PbHgZn3S5 (R3m)

This crystal was derived from CdHgZn3S5 (R3m; itself made from ZnS by substitution) by replacing Cd by Pb.

How was it computed?
We optimised the atoms and lattice with plane-wave PBEsol in VASP, keeping the symmetry. We then ran r2SCAN+rVV10 (VASP) on the result. For comparison we relaxed it with the machine-learned potential SevenNet-l3i5+D3(BJ).

Computing times, on virtual CPUs of a shared server
Method | k-points | One run
PBEsol (VASP) | 7×7×7 | 3.8 min on 2 CPUs
r2SCAN+rVV10 (VASP) | 7×7×7 | 23 min on 6 CPUs
SevenNet-l3i5+D3(BJ) | n/a | under 1 s on 1 CPU
One run is the wall time to compute the 10-atom cell from scratch, at fixed geometry with those k-points, plus any analysis of its bands, orbitals and charges, which differs between methods.

A machine-learned potential finds that this structure, once disturbed, distorts and gains at least 39 meV per atom. Spin-orbit coupling is left out of the properties listed below, though the crystal holds Hg and Pb. The formation energy's elemental references include the S8 molecule.

Where are the atoms?
The crystal is trigonal (R3m). Its primitive cell in extended XYZ format, in Å:
10
Lattice="-3.9103 0 0 1.9551 -3.3864 0 1.9551 1.1288 17.2209" pbc="T T T"
S 0 0 16.553
S 0 -2.258 13.492
S 1.955 -1.129 8.929
S 0 -2.258 5.925
S 0 0 2.327
Zn 0 0 14.194
Zn -1.955 -1.129 6.574
Zn 0 -2.258 17.2
Pb 0 -2.258 10.456
Hg 0 -2.258 3.371

What does the calculation predict?
Band gap (eV): PBEsol gives 0.58, r2SCAN+rVV10 gives 0.80
Formation energy (eV/atom): PBEsol gives −0.528, SevenNet-l3i5+D3(BJ) gives −0.597
Volume per atom (Å³): PBEsol gives 22.80, SevenNet-l3i5+D3(BJ) gives 23.09
Harmonic-mean electron mass (m_e): PBEsol gives 0.612

In PBEsol the gap is indirect; the valence edge is mainly S p; the conduction edge is mainly Pb p and S p.

What is known of its stability?
At 0 K, SevenNet-l3i5+D3(BJ) finds it unstable, with imaginary vibration at the zone centre (down to 29i cm⁻¹).